Crystal record: NiCo2Al2 (P3m1)

NiCo2Al2 was modelled from NiCo2Ge2 (P3m1; itself made from Co3Ge2 by substitution) by replacing Ge by Al.

Method
Structure relaxed by LDA in the program VASP. Also run on that structure: LAK (VASP) and all-electron WC (FLEUR). Relaxed separately: the machine-learned potential MACE-MPA-0.

Computing times, on virtual CPUs of a shared server
Method | k-points | One run
LDA (VASP) | 11×11×8 | not given
WC (FLEUR) | 11×11×8 | 7.9 min on 8 CPUs
LAK (VASP) | 11×11×8 | not given
MACE-MPA-0 | n/a | under 1 s on 1 CPU
One run is the wall time to compute the 5-atom cell from scratch, at fixed geometry with those k-points, plus any analysis of its bands, orbitals and charges, which differs between methods.

The density of states is a broadened average over interpolated bands, and can be 20% or more from the value at the Fermi level itself. Bulk NiCo2Al2 was computed with parallel spins. At its relaxed geometry under LDA, one antiparallel start ends within 15 meV per magnetic atom, so the true order is left open.

Structure
{"space_group": "P3m1 (No. 156)", "abc_angstrom": [3.853, 3.853, 4.76], "angles": [90, 90, 120], "sites": [["Co", "1a", 0, 0, 0.2566], ["Co", "1b", 0.3333, 0.6667, 0.4608], ["Ni", "1a", 0, 0, 0.7587], ["Al", "1b", 0.3333, 0.6667, 0.9743], ["Al", "1c", 0.6667, 0.3333, 0.5495]]}

Properties
Formation energy (eV/atom): LDA gives −0.280, MACE-MPA-0 gives −0.224
Spin moment per atom (μB): LDA gives 0.21, LAK gives 0.68, WC gives 0.36
Volume per atom (Å³): LDA gives 12.24, MACE-MPA-0 gives 13.22
Bulk modulus (GPa): MACE-MPA-0 gives 134
Density of states at E_F (states/eV per atom): LDA gives 1.24, LAK gives 0.68, WC gives 1.21

It has no band gap in LDA, and the states at the Fermi level are mainly Co d. In GPAW, LDA gives a spin moment per atom of 0.31 μB.

Stability
At 0 K, MACE-MPA-0 finds a vibration that is very soft or unstable.